Relaxed structures: WMoS3Se

One point defect at a time was put into WMoS3Se: Mo vacancy; Se-on-Mo antisite; W vacancy. The perfect cell has 24 atoms. Its lattice was held, and the atoms relaxed.

A neutral Mo vacancy in WMoS3Se (P3m1), 24-atom cell, spin-polarized, relaxed in PBE+D3(BJ) (VASP):
{"group": "P3m1", "cell": {"a": 6.362, "c": 12.272}, "sites": [["Mo", "3d", 0.0039, 0.502, 0.7649], ["S", "1a", 0, 0, 0.1184], ["S", "1a", 0, 0, 0.3733], ["S", "1c", "2/3", "1/3", 0.8879], ["S", "3d", 0.0012, 0.5006, 0.1177], ["S", "3d", 0.1595, 0.319, 0.8785], ["S", "3d", 0.5005, 0.001, 0.373], ["Se", "1c", "2/3", "1/3", 0.6248], ["Se", "3d", 0.1665, 0.3329, 0.6181], ["W", "1c", "2/3", "1/3", 0.2447], ["W", "3d", 0.1667, 0.3334, 0.2457]]}

A neutral Se-on-Mo antisite in WMoS3Se (P3m1), 24-atom cell, relaxed in PBE+D3(BJ) (VASP):
24
Lattice="6.3618 0 0 -3.1809 5.5095 0 0 0 12.2718" pbc="T T T"
S 1.558 0.913 1.473
S 4.745 0.912 1.47
S -0.033 3.667 1.476
S 3.151 3.673 1.47
W 4.737 2.748 3.036
W 1.56 2.751 3.036
W -0.03 5.505 3.036
W 3.149 5.504 3.04
S 1.56 0.914 4.6
S 4.738 0.914 4.603
S -0.033 3.667 4.601
S 3.149 3.665 4.603
Se 1.504 2.805 7.544
Se -0.011 5.429 7.544
Se 3.104 5.478 7.526
Se 4.707 2.731 7.6
Mo 4.753 0.856 9.299
Mo -0.071 3.645 9.32
Mo 3.106 3.709 9.299
Se 2.087 1.218 9.495
S 0 0.013 10.774
S 4.714 2.735 10.832
S 1.512 2.901 10.97
S 0.076 5.388 10.97

A neutral W vacancy in WMoS3Se (P3m1), 24-atom cell, relaxed in PBE+D3(BJ) (VASP):
{"group": "P3m1", "cell": {"a": 6.362, "c": 12.272}, "sites": [["Mo", "1b", "1/3", "2/3", 0.7578], ["Mo", "3d", 0.3335, 0.1667, 0.7576], ["S", "1a", 0, 0, 0.8829], ["S", "1b", "1/3", "2/3", 0.1239], ["S", "1b", "1/3", "2/3", 0.3702], ["S", "3d", 0.3361, 0.168, 0.1205], ["S", "3d", 0.3372, 0.1686, 0.375], ["S", "3d", 0.5, 0.0001, 0.8832], ["Se", "1a", 0, 0, 0.6171], ["Se", "3d", 0.0002, 0.5001, 0.6169], ["W", "3d", 0.5076, 0.0153, 0.2471]]}
